Relaxed structures: In5GaP5As

Biaxial strain was applied to In5GaP5As in the (11-20) plane. Positive strain is tensile. Indices refer to the conventional cell of the ordered crystal (P3m1). The atoms and the rest of the lattice relaxed, so that the only stress is the imposed one.

In5GaP5As (P3m1), relaxed in r2SCAN+SOC:
{"group": "P3m1", "cell": {"a": 4.146, "c": 20.354}, "sites": [["As", "1a", 0, 0, 0.6224], ["Ga", "1b", "1/3", "2/3", 0.1668], ["In", "1a", 0, 0, 0.0069], ["In", "1a", 0, 0, 0.4933], ["In", "1b", "1/3", "2/3", 0.6707], ["In", "1c", "2/3", "1/3", 0.3252], ["In", "1c", "2/3", "1/3", 0.8387], ["P", "1a", 0, 0, 0.1328], ["P", "1b", "1/3", "2/3", 0.2827], ["P", "1b", "1/3", "2/3", 0.7959], ["P", "1c", "2/3", "1/3", 0.4506], ["P", "1c", "2/3", "1/3", 0.964]]}

In5GaP5As (P3m1), -2% biaxial strain in the (11-20) plane, relaxed in r2SCAN:
{"group": "Cm", "cell": {"a": 7.04, "b": 4.208, "c": 19.953, "beta": 90.0}, "sites": [["As", "2a", 0.4973, 0.5, 0.6228], ["Ga", "2a", 0.3324, 0, 0.1661], ["In", "2a", 0.0015, 0, 0.0065], ["In", "2a", 0.0036, 0, 0.4927], ["In", "2a", 0.1683, 0.5, 0.8382], ["In", "2a", 0.1706, 0.5, 0.3246], ["In", "2a", 0.3354, 0, 0.6703], ["P", "2a", 0.1639, 0.5, 0.9646], ["P", "2a", 0.1659, 0.5, 0.451], ["P", "2a", 0.3306, 0, 0.7965], ["P", "2a", 0.3328, 0, 0.2831], ["P", "2a", 0.4976, 0.5, 0.1335]]}

In5GaP5As (P3m1), -2% biaxial strain in the (11-20) plane, relaxed in PBEsol:
{"group": "Cm", "cell": {"a": 7.01, "b": 4.193, "c": 19.859, "beta": 90.0}, "sites": [["As", "2a", 0.497, 0.5, 0.6227], ["Ga", "2a", 0.3327, 0, 0.1657], ["In", "2a", 0.0015, 0, 0.0066], ["In", "2a", 0.004, 0, 0.4925], ["In", "2a", 0.1683, 0.5, 0.8384], ["In", "2a", 0.1709, 0.5, 0.3244], ["In", "2a", 0.3352, 0, 0.6705], ["P", "2a", 0.1636, 0.5, 0.9648], ["P", "2a", 0.1661, 0.5, 0.4509], ["P", "2a", 0.3304, 0, 0.7967], ["P", "2a", 0.3329, 0, 0.2831], ["P", "2a", 0.4974, 0.5, 0.1337]]}

In5GaP5As (P3m1), -2% biaxial strain in the (11-20) plane, relaxed in r2SCAN+SOC:
{"group": "Cm", "cell": {"a": 7.037, "b": 4.207, "c": 19.946, "beta": 90.0}, "sites": [["As", "2a", 0.4974, 0.5, 0.6228], ["Ga", "2a", 0.3323, 0, 0.1661], ["In", "2a", 0.0016, 0, 0.0065], ["In", "2a", 0.0035, 0, 0.4927], ["In", "2a", 0.1682, 0.5, 0.8382], ["In", "2a", 0.1707, 0.5, 0.3246], ["In", "2a", 0.3355, 0, 0.6703], ["P", "2a", 0.164, 0.5, 0.9646], ["P", "2a", 0.1658, 0.5, 0.451], ["P", "2a", 0.3305, 0, 0.7965], ["P", "2a", 0.333, 0, 0.2832], ["P", "2a", 0.4974, 0.5, 0.1334]]}

In5GaP5As (P3m1), -1% biaxial strain in the (11-20) plane, relaxed in r2SCAN:
{"group": "Cm", "cell": {"a": 7.112, "b": 4.177, "c": 20.157, "beta": 90.0}, "sites": [["As", "2a", 0.4988, 0.5, 0.6226], ["Ga", "2a", 0.3328, 0, 0.1665], ["In", "2a", 0.0008, 0, 0.0067], ["In", "2a", 0.0016, 0, 0.493], ["In", "2a", 0.1675, 0.5, 0.8385], ["In", "2a", 0.1685, 0.5, 0.3249], ["In", "2a", 0.3344, 0, 0.6705], ["P", "2a", 0.1655, 0.5, 0.9643], ["P", "2a", 0.1662, 0.5, 0.4508], ["P", "2a", 0.3321, 0, 0.7962], ["P", "2a", 0.3331, 0, 0.2829], ["P", "2a", 0.4989, 0.5, 0.1331]]}

In5GaP5As (P3m1), -1% biaxial strain in the (11-20) plane, relaxed in PBEsol:
{"group": "Cm", "cell": {"a": 7.081, "b": 4.16, "c": 20.062, "beta": 90.0}, "sites": [["As", "2a", 0.4986, 0.5, 0.6225], ["Ga", "2a", 0.333, 0, 0.1661], ["In", "2a", 0.0008, 0, 0.0068], ["In", "2a", 0.0018, 0, 0.4928], ["In", "2a", 0.1675, 0.5, 0.8386], ["In", "2a", 0.1686, 0.5, 0.3248], ["In", "2a", 0.3342, 0, 0.6708], ["P", "2a", 0.1653, 0.5, 0.9645], ["P", "2a", 0.1663, 0.5, 0.4507], ["P", "2a", 0.332, 0, 0.7964], ["P", "2a", 0.3331, 0, 0.2828], ["P", "2a", 0.4988, 0.5, 0.1333]]}

In5GaP5As (P3m1), -1% biaxial strain in the (11-20) plane, relaxed in r2SCAN+SOC:
{"group": "Cm", "cell": {"a": 7.109, "b": 4.175, "c": 20.149, "beta": 90.0}, "sites": [["As", "2a", 0.4988, 0.5, 0.6226], ["Ga", "2a", 0.3328, 0, 0.1665], ["In", "2a", 0.0008, 0, 0.0067], ["In", "2a", 0.0017, 0, 0.493], ["In", "2a", 0.1675, 0.5, 0.8385], ["In", "2a", 0.1684, 0.5, 0.3249], ["In", "2a", 0.3344, 0, 0.6705], ["P", "2a", 0.1655, 0.5, 0.9643], ["P", "2a", 0.1663, 0.5, 0.4508], ["P", "2a", 0.3321, 0, 0.7962], ["P", "2a", 0.333, 0, 0.2829], ["P", "2a", 0.4989, 0.5, 0.1331]]}

In5GaP5As (P3m1), +1% biaxial strain in the (11-20) plane, relaxed in r2SCAN:
{"group": "Cm", "cell": {"a": 7.255, "b": 4.12, "c": 20.564, "beta": 90.0}, "sites": [["As", "2a", 0.4989, 0.5, 0.3777], ["Ga", "2a", 0.1661, 0.5, 0.8329], ["In", "2a", 0.0009, 0, 0.9929], ["In", "2a", 0.0013, 0, 0.5065], ["In", "2a", 0.1676, 0.5, 0.3291], ["In", "2a", 0.3341, 0, 0.1611], ["In", "2a", 0.3347, 0, 0.6746], ["P", "2a", 0.1657, 0.5, 0.2043], ["P", "2a", 0.1662, 0.5, 0.7175], ["P", "2a", 0.3324, 0, 0.0362], ["P", "2a", 0.3329, 0, 0.5497], ["P", "2a", 0.4992, 0.5, 0.8674]]}

In5GaP5As (P3m1), +1% biaxial strain in the (11-20) plane, relaxed in PBEsol:
{"group": "Cm", "cell": {"a": 7.224, "b": 4.101, "c": 20.467, "beta": 90.0}, "sites": [["As", "2a", 0.4987, 0.5, 0.3778], ["Ga", "2a", 0.1663, 0.5, 0.8334], ["In", "2a", 0.0008, 0, 0.9928], ["In", "2a", 0.0015, 0, 0.5068], ["In", "2a", 0.1677, 0.5, 0.3287], ["In", "2a", 0.3341, 0, 0.1609], ["In", "2a", 0.3348, 0, 0.6748], ["P", "2a", 0.1655, 0.5, 0.2041], ["P", "2a", 0.1662, 0.5, 0.7176], ["P", "2a", 0.3323, 0, 0.036], ["P", "2a", 0.3329, 0, 0.5498], ["P", "2a", 0.4991, 0.5, 0.8673]]}

In5GaP5As (P3m1), +1% biaxial strain in the (11-20) plane, relaxed in r2SCAN+SOC:
{"group": "Cm", "cell": {"a": 7.253, "b": 4.119, "c": 20.556, "beta": 90.0}, "sites": [["As", "2a", 0.499, 0.5, 0.3777], ["Ga", "2a", 0.1661, 0.5, 0.8329], ["In", "2a", 0.0009, 0, 0.9929], ["In", "2a", 0.0013, 0, 0.5065], ["In", "2a", 0.1676, 0.5, 0.3291], ["In", "2a", 0.3342, 0, 0.1611], ["In", "2a", 0.3347, 0, 0.6746], ["P", "2a", 0.1657, 0.5, 0.2043], ["P", "2a", 0.1662, 0.5, 0.7175], ["P", "2a", 0.3324, 0, 0.0362], ["P", "2a", 0.3329, 0, 0.5496], ["P", "2a", 0.4992, 0.5, 0.8674]]}

In5GaP5As (P3m1), +2% biaxial strain in the (11-20) plane, relaxed in r2SCAN:
{"group": "Cm", "cell": {"a": 7.327, "b": 4.096, "c": 20.767, "beta": 90.0}, "sites": [["As", "2a", 0.4981, 0.5, 0.3778], ["Ga", "2a", 0.1655, 0.5, 0.8327], ["In", "2a", 0.0018, 0, 0.9928], ["In", "2a", 0.0024, 0, 0.5063], ["In", "2a", 0.1685, 0.5, 0.3289], ["In", "2a", 0.335, 0, 0.161], ["In", "2a", 0.3356, 0, 0.6744], ["P", "2a", 0.1649, 0.5, 0.2045], ["P", "2a", 0.1656, 0.5, 0.7176], ["P", "2a", 0.3318, 0, 0.0364], ["P", "2a", 0.3323, 0, 0.5498], ["P", "2a", 0.4986, 0.5, 0.8677]]}

In5GaP5As (P3m1), +2% biaxial strain in the (11-20) plane, relaxed in PBEsol:
{"group": "Cm", "cell": {"a": 7.296, "b": 4.075, "c": 20.67, "beta": 90.0}, "sites": [["As", "2a", 0.4977, 0.5, 0.378], ["Ga", "2a", 0.1659, 0.5, 0.8333], ["In", "2a", 0.0017, 0, 0.9925], ["In", "2a", 0.0026, 0, 0.5068], ["In", "2a", 0.1692, 0.5, 0.3282], ["In", "2a", 0.3349, 0, 0.1605], ["In", "2a", 0.336, 0, 0.6748], ["P", "2a", 0.1645, 0.5, 0.2042], ["P", "2a", 0.1657, 0.5, 0.7178], ["P", "2a", 0.3314, 0, 0.0362], ["P", "2a", 0.3323, 0, 0.5501], ["P", "2a", 0.4983, 0.5, 0.8676]]}

In5GaP5As (P3m1), +2% biaxial strain in the (11-20) plane, relaxed in r2SCAN+SOC:
{"group": "Cm", "cell": {"a": 7.325, "b": 4.095, "c": 20.76, "beta": 90.0}, "sites": [["As", "2a", 0.4981, 0.5, 0.3778], ["Ga", "2a", 0.1655, 0.5, 0.8327], ["In", "2a", 0.0018, 0, 0.9928], ["In", "2a", 0.0024, 0, 0.5063], ["In", "2a", 0.1685, 0.5, 0.3289], ["In", "2a", 0.335, 0, 0.161], ["In", "2a", 0.3356, 0, 0.6744], ["P", "2a", 0.1649, 0.5, 0.2045], ["P", "2a", 0.1656, 0.5, 0.7176], ["P", "2a", 0.3318, 0, 0.0364], ["P", "2a", 0.3323, 0, 0.5498], ["P", "2a", 0.4986, 0.5, 0.8677]]}

In5GaP5As (P3m1), +2% biaxial strain in the (11-20) plane, other dimensions held, relaxed in r2SCAN:
{"group": "Cm", "cell": {"a": 7.327, "b": 4.147, "c": 20.767, "beta": 90.0}, "sites": [["As", "2a", 0.4988, 0.5, 0.3776], ["Ga", "2a", 0.1659, 0.5, 0.8327], ["In", "2a", 0.0011, 0, 0.9931], ["In", "2a", 0.0014, 0, 0.5065], ["In", "2a", 0.1677, 0.5, 0.3291], ["In", "2a", 0.3343, 0, 0.1612], ["In", "2a", 0.3347, 0, 0.6746], ["P", "2a", 0.1657, 0.5, 0.2044], ["P", "2a", 0.166, 0.5, 0.7174], ["P", "2a", 0.3325, 0, 0.0363], ["P", "2a", 0.3327, 0, 0.5496], ["P", "2a", 0.4992, 0.5, 0.8676]]}

In5GaP5As (P3m1), +2% biaxial strain in the (11-20) plane, other dimensions held, relaxed in PBEsol:
{"group": "Cm", "cell": {"a": 7.296, "b": 4.13, "c": 20.67, "beta": 90.0}, "sites": [["As", "2a", 0.4986, 0.5, 0.3778], ["Ga", "2a", 0.1661, 0.5, 0.8333], ["In", "2a", 0.001, 0, 0.9928], ["In", "2a", 0.0014, 0, 0.507], ["In", "2a", 0.1684, 0.5, 0.3285], ["In", "2a", 0.3343, 0, 0.1607], ["In", "2a", 0.3348, 0, 0.6749], ["P", "2a", 0.1654, 0.5, 0.204], ["P", "2a", 0.166, 0.5, 0.7176], ["P", "2a", 0.3322, 0, 0.036], ["P", "2a", 0.3327, 0, 0.5499], ["P", "2a", 0.499, 0.5, 0.8676]]}

In5GaP5As (P3m1), +2% biaxial strain in the (11-20) plane, other dimensions held, relaxed in r2SCAN+SOC:
{"group": "Cm", "cell": {"a": 7.325, "b": 4.146, "c": 20.76, "beta": 90.0}, "sites": [["As", "2a", 0.4988, 0.5, 0.3776], ["Ga", "2a", 0.1659, 0.5, 0.8327], ["In", "2a", 0.0011, 0, 0.9931], ["In", "2a", 0.0014, 0, 0.5065], ["In", "2a", 0.1678, 0.5, 0.3291], ["In", "2a", 0.3343, 0, 0.1612], ["In", "2a", 0.3347, 0, 0.6746], ["P", "2a", 0.1657, 0.5, 0.2044], ["P", "2a", 0.166, 0.5, 0.7174], ["P", "2a", 0.3325, 0, 0.0363], ["P", "2a", 0.3327, 0, 0.5496], ["P", "2a", 0.4992, 0.5, 0.8676]]}
